Relaxed structures: Ga5Al3P8

One point defect at a time was put into Ga5Al3P8: Al vacancy (site 1 of 3); P-on-Al antisite (site 2 of 3); P vacancy (site 3 of 8). The perfect cell has 32 atoms. Its lattice was held, and the atoms relaxed.

A neutral Al vacancy (site 1 of 3) in Ga5Al3P8 (Pm), 32-atom cell, spin-polarized, relaxed in r2SCAN:
31
Lattice="-6.6875 3.8647 0.0018 -6.6875 -3.8647 0.0018 4.4549 0 12.6116" pbc="T T T"
Ga -3.353 -1.925 0.015
Ga -6.685 0 0.017
Ga -3.353 1.925 0.015
P -8.924 0 0.732
P -5.58 -1.933 0.789
P -2.232 0 0.789
P -5.58 1.933 0.789
Al -5.566 -1.935 3.158
Al -2.244 0 3.159
Al -5.566 1.935 3.158
P -7.798 -1.945 3.949
P -11.127 0 3.928
P -4.466 0 3.946
P -7.798 1.945 3.949
Ga -7.805 -1.932 6.29
Al -11.132 0 6.279
Al -4.457 0 6.313
Ga -7.805 1.932 6.29
P -3.343 -1.933 7.102
P -6.692 0 7.102
P 0.005 0 7.109
P -3.343 1.933 7.102
Ga -3.345 -1.934 9.464
Ga -6.696 0 9.464
Ga -0.003 0 9.471
Ga -3.345 1.934 9.464
P -5.575 -1.927 10.254
P -8.922 0 10.255
P -2.238 0 10.255
P -5.575 1.927 10.254
Ga 4.451 0 12.609

A neutral Al vacancy (site 1 of 3) in Ga5Al3P8 (Pm), 32-atom cell, spin-polarized, relaxed in PBEsol (doubtful):
31
Lattice="-6.6741 3.8582 0.0044 -6.6741 -3.8582 0.0044 4.4411 0 12.5812" pbc="T T T"
Ga -9.996 -1.899 0.048
Ga -6.708 0 0.038
Ga 0 0 0.003
Ga -9.996 1.899 0.048
P -5.564 -1.926 0.779
P -2.228 0 0.779
P -5.564 1.926 0.779
P -8.898 0 0.902
Al -5.562 -1.939 3.147
Al -2.224 0 3.15
Al -5.562 1.939 3.147
P -7.815 -1.884 3.907
P -11.056 0 3.889
P -4.456 0 3.926
P -7.815 1.884 3.907
Al -11.117 0 6.245
Ga -7.799 -1.922 6.254
Al -4.452 0 6.29
Ga -7.799 1.922 6.254
P -3.341 -1.932 7.082
P -6.685 0 7.083
P -0.008 0 7.077
P -3.341 1.932 7.082
Ga -3.341 -1.93 9.444
Ga -6.685 0 9.447
Ga -3.341 1.93 9.444
Ga -0.006 0 9.456
P -5.563 -1.919 10.242
P -8.907 0 10.233
P -2.241 0 10.24
P -5.563 1.919 10.242

A neutral P-on-Al antisite (site 2 of 3) in Ga5Al3P8 (Pm), 32-atom cell, relaxed in r2SCAN:
32
Lattice="-6.6875 3.8647 0.0018 -6.6875 -3.8647 0.0018 4.4549 0 12.6116" pbc="T T T"
Ga -6.687 0 0.021
P -5.567 -1.946 0.808
P -8.935 0 0.813
P -2.228 0 0.774
P -5.567 1.946 0.808
Al -2.23 0 3.142
Al -5.578 -1.932 3.186
Al -8.927 0 3.195
Al -5.578 1.932 3.186
P -7.809 -1.934 3.937
P -4.456 0 3.929
P -7.809 1.934 3.937
P -11.163 0 4.064
Ga -7.794 -1.913 6.293
Al -4.462 0 6.283
Ga -7.794 1.913 6.293
P 2.184 0 6.364
P -3.327 -1.909 7.063
P -6.675 0 7.088
P -0.022 0 7.055
P -3.327 1.909 7.063
Ga -3.341 -1.934 9.444
Ga 0.008 0 9.449
Ga -3.341 1.934 9.444
Ga -6.689 0 9.45
P -5.571 -1.93 10.235
P -8.917 0 10.237
P -2.227 0 10.243
P -5.571 1.93 10.235
Ga -5.577 -1.932 12.605
Ga -8.918 0 12.604
Ga -5.577 1.932 12.605

A neutral P-on-Al antisite (site 2 of 3) in Ga5Al3P8 (Pm), 32-atom cell, relaxed in PBEsol:
32
Lattice="-6.6741 3.8582 0.0044 -6.6741 -3.8582 0.0044 4.4411 0 12.5812" pbc="T T T"
Ga -6.675 0 0.025
P -5.555 -1.944 0.807
P -8.918 0 0.813
P -2.223 0 0.768
P -5.555 1.944 0.807
Al -2.224 0 3.132
Al -5.564 -1.932 3.185
Al -8.913 0 3.192
Al -5.564 1.932 3.185
P -7.793 -1.931 3.931
P -4.445 0 3.919
P -7.793 1.931 3.931
P -11.137 0 4.08
Ga -7.778 -1.908 6.28
Al -4.456 0 6.269
Ga -7.778 1.908 6.28
P 2.184 0 6.359
P -3.328 -1.922 7.042
P -0.025 0 7.039
P -3.328 1.922 7.042
P -6.664 0 7.076
Ga -3.342 -1.933 9.422
Ga -6.681 0 9.433
Ga 0.001 0 9.426
Ga -3.342 1.933 9.422
P -5.565 -1.928 10.213
P -8.904 0 10.217
P -2.231 0 10.216
P -5.565 1.928 10.213
Ga -5.571 -1.929 12.577
Ga -8.904 0 12.578
Ga -5.571 1.929 12.577

A neutral P vacancy (site 3 of 8) in Ga5Al3P8 (Pm), 32-atom cell, spin-polarized, relaxed in r2SCAN:
31
Lattice="-6.6875 3.8647 0.0018 -6.6875 -3.8647 0.0018 4.4549 0 12.6116" pbc="T T T"
Ga -6.578 -3.72 0.175
Ga -6.578 -0.144 0.175
P -8.903 -0.033 0.81
P -2.215 0.033 0.808
P -5.591 1.932 0.803
Al -5.709 -1.932 2.844
Al -8.984 0.018 3.173
Al -2.297 -0.018 3.172
Al -5.583 1.932 3.155
P -7.854 -1.932 3.889
P -4.548 -0.07 3.874
P -11.236 0.07 3.876
P -7.826 1.932 3.946
Al -4.483 -3.842 6.275
Ga -7.807 -1.932 6.28
Ga -1.135 -1.932 6.313
Al -4.483 -0.023 6.275
P -3.358 -1.932 7.113
P -6.705 -0.002 7.102
P -0.017 0.002 7.1
P -3.358 1.932 7.062
Ga -3.318 -1.932 9.489
Ga -6.7 -0.014 9.474
Ga -0.013 0.014 9.473
Ga -3.281 1.932 9.494
P -5.556 1.932 10.218
P -5.563 -1.932 10.252
P -8.893 0.028 10.354
P -2.205 -0.028 10.352
Ga -5.272 1.932 12.521
Ga 1.073 1.932 12.607

A neutral P vacancy (site 3 of 8) in Ga5Al3P8 (Pm), 32-atom cell, spin-polarized, relaxed in PBEsol:
31
Lattice="-6.6741 3.8582 0.0044 -6.6741 -3.8582 0.0044 4.4411 0 12.5812" pbc="T T T"
Ga -6.56 -3.705 0.188
Ga -6.56 -0.154 0.188
P -8.881 -0.037 0.815
P -2.207 0.037 0.811
P -5.582 1.929 0.804
Al -5.711 -1.929 2.775
Al -8.974 0.018 3.177
Al -2.3 -0.018 3.173
Al -5.566 1.929 3.156
P -7.835 -1.929 3.878
P -4.554 -0.088 3.859
P -11.228 0.088 3.863
P -7.81 1.929 3.941
Al -4.477 -3.833 6.258
Ga -7.788 -1.929 6.264
Ga -1.133 -1.929 6.3
Al -4.477 -0.025 6.258
P -3.349 1.929 7.045
P -3.35 -1.929 7.103
P -6.694 -0.002 7.09
P -0.02 0.002 7.086
Ga -3.312 -1.929 9.472
Ga -6.69 -0.015 9.457
Ga -0.016 0.015 9.453
Ga -3.275 1.929 9.478
P -5.553 -1.929 10.233
P -5.548 1.929 10.194
P -8.877 0.03 10.345
P -2.203 -0.03 10.341
Ga -5.274 1.929 12.5
Ga 1.065 1.929 12.58
